Relaxed structures: Ga2PAs

The P and As atoms of Ga2PAs were arranged in different patterns on the sites that they share. All patterns used one cell of 12 atoms with 6 of these sites, and the atoms and the lattice relaxed.

Ga2PAs (P3m1), P3m1 order with 33% unlike pairs, relaxed in LDA:
{"group": "P3m1", "cell": {"a": 3.887, "c": 19.03}, "sites": [["As", "1b", "1/3", "2/3", 0.71], ["As", "1c", "2/3", "1/3", 0.0434], ["As", "1c", "2/3", "1/3", 0.5388], ["Ga", "1a", 0, 0, 0.4944], ["Ga", "1a", 0, 0, 0.9991], ["Ga", "1b", "1/3", "2/3", 0.3326], ["Ga", "1b", "1/3", "2/3", 0.8373], ["Ga", "1c", "2/3", "1/3", 0.1706], ["Ga", "1c", "2/3", "1/3", 0.6658], ["P", "1a", 0, 0, 0.3718], ["P", "1a", 0, 0, 0.8764], ["P", "1b", "1/3", "2/3", 0.2097]]}

Ga2PAs (R3m), relaxed in LDA:
{"group": "R3m", "cell": {"a": 3.887, "c": 19.03}, "sites": [["As", "3a", 0, 0, 0.3766], ["Ga", "3a", 0, 0, 0.5039], ["Ga", "3a", 0, 0, 0.9989], ["P", "3a", 0, 0, 0.8763]]}

Ga2PAs (P3m1), P3m1 order with 17% unlike pairs, relaxed in LDA:
{"group": "P3m1", "cell": {"a": 3.887, "c": 19.031}, "sites": [["As", "1a", 0, 0, 0.372], ["As", "1b", "1/3", "2/3", 0.7145], ["As", "1c", "2/3", "1/3", 0.5432], ["Ga", "1a", 0, 0, 0.0038], ["Ga", "1a", 0, 0, 0.499], ["Ga", "1b", "1/3", "2/3", 0.3276], ["Ga", "1b", "1/3", "2/3", 0.8419], ["Ga", "1c", "2/3", "1/3", 0.1658], ["Ga", "1c", "2/3", "1/3", 0.6703], ["P", "1a", 0, 0, 0.8809], ["P", "1b", "1/3", "2/3", 0.205], ["P", "1c", "2/3", "1/3", 0.043]]}
